Relaxed structures: Sb4S3Te3

A uniaxial stress strained Sb4S3Te3 along [001]. Positive strain is tensile. Indices refer to the conventional cell of the ordered crystal (C2/m). The atoms and the rest of the lattice relaxed, so that the only stress is the imposed one.

Sb4S3Te3 (C2/m), -2.4% uniaxial strain along [001], relaxed in PBE+D3(BJ) (VASP):
{"group": "C2/m", "cell": {"a": 20.335, "b": 4.095, "c": 6.74, "beta": 94.85}, "sites": [["S", "2d", 0, 0.5, 0.5], ["S", "4i", 0.1567, 0.5, 0.8532], ["Sb", "4i", 0.0893, 0, 0.666], ["Sb", "4i", 0.1006, 0.5, 0.1825], ["Te", "2a", 0, 0, 0], ["Te", "4i", 0.193, 0, 0.3648]]}

Sb4S3Te3 (C2/m), -1.2% uniaxial strain along [001], relaxed in PBE+D3(BJ) (VASP):
{"group": "C2/m", "cell": {"a": 20.238, "b": 4.083, "c": 6.822, "beta": 94.64}, "sites": [["S", "2d", 0, 0.5, 0.5], ["S", "4i", 0.157, 0.5, 0.8551], ["Sb", "4i", 0.0895, 0, 0.6679], ["Sb", "4i", 0.1006, 0.5, 0.1824], ["Te", "2a", 0, 0, 0], ["Te", "4i", 0.1928, 0, 0.3658]]}

Sb4S3Te3 (C2/m), +1.2% uniaxial strain along [001], relaxed in PBE+D3(BJ) (VASP):
{"group": "C2/m", "cell": {"a": 20.034, "b": 4.062, "c": 6.988, "beta": 94.29}, "sites": [["S", "2d", 0, 0.5, 0.5], ["S", "4i", 0.1575, 0.5, 0.8585], ["Sb", "4i", 0.0898, 0, 0.6716], ["Sb", "4i", 0.1008, 0.5, 0.1824], ["Te", "2a", 0, 0, 0], ["Te", "4i", 0.1925, 0, 0.3678]]}

Sb4S3Te3 (C2/m), +2.4% uniaxial strain along [001], relaxed in PBE+D3(BJ) (VASP):
{"group": "C2/m", "cell": {"a": 19.922, "b": 4.054, "c": 7.071, "beta": 94.18}, "sites": [["S", "2d", 0, 0.5, 0.5], ["S", "4i", 0.1579, 0.5, 0.8602], ["Sb", "4i", 0.0899, 0, 0.6734], ["Sb", "4i", 0.1009, 0.5, 0.1823], ["Te", "2a", 0, 0, 0], ["Te", "4i", 0.1924, 0, 0.369]]}

Sb4S3Te3 (C2/m), +2.4% uniaxial strain along [001], other dimensions held, relaxed in PBE+D3(BJ) (VASP):
{"group": "C2/m", "cell": {"a": 20.14, "b": 4.073, "c": 7.071, "beta": 94.57}, "sites": [["S", "2d", 0, 0.5, 0.5], ["S", "4i", 0.1564, 0.5, 0.8609], ["Sb", "4i", 0.089, 0, 0.674], ["Sb", "4i", 0.1005, 0.5, 0.1823], ["Te", "2a", 0, 0, 0], ["Te", "4i", 0.1909, 0, 0.371]]}
